Computed properties of MnRhNiAl (F-43m)

The starting structure is a calculated one from the Open Quantum Materials Database.

How was it computed?
Structure relaxed by PBEsol in the program VASP. Also run on that structure: r2SCAN (VASP) and TM (VASP). Relaxed separately: the machine-learned potential PET-OMat-S.

Computing times, on virtual CPUs of a shared Intel Xeon server
Method | k-points | One run
PBEsol (VASP) | 11×11×11 | not given
r2SCAN (VASP) | 11×11×11 | not given
TM (VASP) | 11×11×11 | not given
PET-OMat-S | n/a | under 1 s on 1 CPU
PBEsol+DMFT (w2dynamics) | 10×10×10 | 13 min on 8 CPUs
One run is the wall time to compute the 4-atom cell from scratch, at fixed geometry with those k-points, plus any analysis of its bands, orbitals and charges, which differs between methods. DMFT's k-points and times are for primitive cells, which can have fewer atoms, and one run covers its bands and all the iterations of its loop.

The formation energy's elemental references include antiferromagnetic fcc Mn. The Fermi velocity is from interpolated bands, which at times puts it 10 to 20% too low. TM is Tao and Mo's meta-GGA, which comes from an expansion of the density matrix. The density of states is a broadened average over interpolated bands, and can be 20% or more from the value at the Fermi level itself. Bulk MnRhNiAl was computed with parallel spins. At its relaxed geometry under PBEsol, one antiparallel start ends within 15 meV per magnetic atom, so the true order is left open.

Where are the atoms?
The crystal is cubic (F-43m). Its primitive cell in extended XYZ format, in Å:
4
Lattice="0 2.9312 2.9312 2.9312 0 2.9312 2.9312 2.9312 0" pbc="T T T"
Al 2.931 2.931 2.931
Mn 0 0 0
Ni 4.397 4.397 4.397
Rh 1.466 1.466 1.466

What is known of its stability?
At 0 K, PBEsol finds almost no stiffness against one strain.

What does the calculation predict?
Property | Method and value
Formation energy (eV/atom) | PBEsol gives −0.487, PET-OMat-S gives −0.544
Spin moment per atom (μB) | PBEsol gives 1.08, r2SCAN gives 1.23, TM gives 1.16
Volume per atom (Å³) | PBEsol gives 12.59, PET-OMat-S gives 13.01
Bulk modulus (GPa) | PET-OMat-S gives 174
Density of states at E_F (states/eV per atom) | PBEsol gives 0.60, r2SCAN gives 0.29, TM gives 0.50
Highest phonon at Γ (cm⁻¹) | PBEsol gives 312, PET-OMat-S gives 296
Mean Fermi velocity (10⁵ m/s) | PBEsol gives 3.9, r2SCAN gives 6.6, TM gives 4.5

It has no band gap in PBEsol, and the states at the Fermi level are mainly Ni d, Rh d and Mn d. Dynamical mean-field theory (PBEsol+DMFT in w2dynamics; U = 6 eV and J = 0.76 eV on Mn d; U = 8.5 eV and J = 0.93 eV on Ni d; U = 4.5 eV and J = 0.67 eV on Rh d) describes the paramagnet at 600 K. Such results depend on U and J. The paramagnet is a bad metal, in which d electrons of Mn scatter too strongly to form quasiparticles, so it has no mass enhancement. It has unscreened d moments of up to 3.7 μB.